Relaxed structures: InPb4Te5

Films of InPb4Te5 with (100) faces were cut to different thicknesses. Each has the bulk's composition, and bare surfaces. Indices refer to the conventional cell of the ordered crystal (I4/mmm). On the cubic axes of the simpler crystal in which In and Pb aren't told apart, (100) is of the type {110}. The in-plane lattice was held at the bulk's, and all atoms relaxed.

The (100) surface of InPb4Te5 (I4/mmm), 4.5 Å film, relaxed in PBEsol:
20
Lattice="32.0533 0 0 0 4.5167 0 0 0 15.2584" pbc="T T F"
Te 0 2.258 5.596
Pb 3.175 2.258 6.387
Te 6.524 2.258 6.355
Te 25.529 2.258 6.355
Pb 28.878 2.258 6.387
Pb 9.742 2.258 6.935
Te 13.153 2.258 6.883
Te 18.9 2.258 6.883
Pb 22.312 2.258 6.935
In 0 0 7.442
In 16.027 2.258 7.817
Pb 6.285 0 8.324
Pb 25.768 0 8.324
Te 2.874 0 8.375
Te 29.179 0 8.375
Te 9.503 0 8.904
Pb 12.851 0 8.872
Pb 19.202 0 8.872
Te 22.551 0 8.904
Te 16.027 0 9.663

The (100) surface of InPb4Te5 (I4/mmm), 6.8 Å film, relaxed in PBEsol:
30
Lattice="32.0533 0 0 0 4.5167 0 0 0 17.5167" pbc="T T F"
Te 6.376 2.258 6.547
Te 12.762 2.258 6.515
Te 19.292 2.258 6.515
Te 25.677 2.258 6.547
Pb 3.408 2.258 6.629
Pb 9.838 2.258 6.632
Pb 22.215 2.258 6.632
Pb 28.645 2.258 6.629
In 16.027 2.258 6.665
Te 0 2.258 6.801
In 0 0 8.758
Te 3.09 0 8.758
Pb 6.333 0 8.758
Te 9.56 0 8.758
Pb 12.833 0 8.758
Te 16.027 0 8.758
Pb 19.22 0 8.758
Te 22.493 0 8.758
Pb 25.721 0 8.758
Te 28.963 0 8.758
Te 0 2.258 10.715
Pb 3.408 2.258 10.887
Pb 9.838 2.258 10.885
In 16.027 2.258 10.852
Pb 22.215 2.258 10.885
Pb 28.645 2.258 10.887
Te 6.376 2.258 10.97
Te 12.762 2.258 11.002
Te 19.292 2.258 11.002
Te 25.677 2.258 10.97

The (100) surface of InPb4Te5 (I4/mmm), 9.0 Å film, relaxed in PBEsol:
40
Lattice="32.0533 0 0 0 4.5167 0 0 0 19.7751" pbc="T T F"
Te 0 2.258 5.809
Te 6.602 2.258 6.26
Te 25.451 2.258 6.26
Pb 3.119 2.258 6.38
Pb 28.934 2.258 6.38
Te 13.356 2.258 6.676
Te 18.697 2.258 6.676
Pb 9.661 2.258 6.808
Pb 22.393 2.258 6.808
In 0 0 7.808
In 16.027 2.258 7.788
Pb 6.367 0 8.294
Pb 25.687 0 8.294
Te 3.147 0 8.391
Te 28.907 0 8.391
Pb 12.912 0 8.72
Pb 19.141 0 8.72
Te 9.643 0 8.822
Te 22.411 0 8.822
Te 16.027 0 9.603
Te 0 2.258 10.172
Te 6.384 2.258 10.953
Te 25.669 2.258 10.953
Pb 3.115 2.258 11.055
Pb 28.939 2.258 11.055
Te 12.88 2.258 11.385
Te 19.173 2.258 11.385
Pb 9.66 2.258 11.481
Pb 22.393 2.258 11.481
In 0 0 11.987
In 16.027 2.258 11.967
Pb 6.366 0 12.967
Pb 25.687 0 12.967
Te 2.67 0 13.099
Te 29.383 0 13.099
Pb 12.907 0 13.395
Pb 19.146 0 13.395
Te 9.425 0 13.515
Te 22.629 0 13.515
Te 16.027 0 13.966
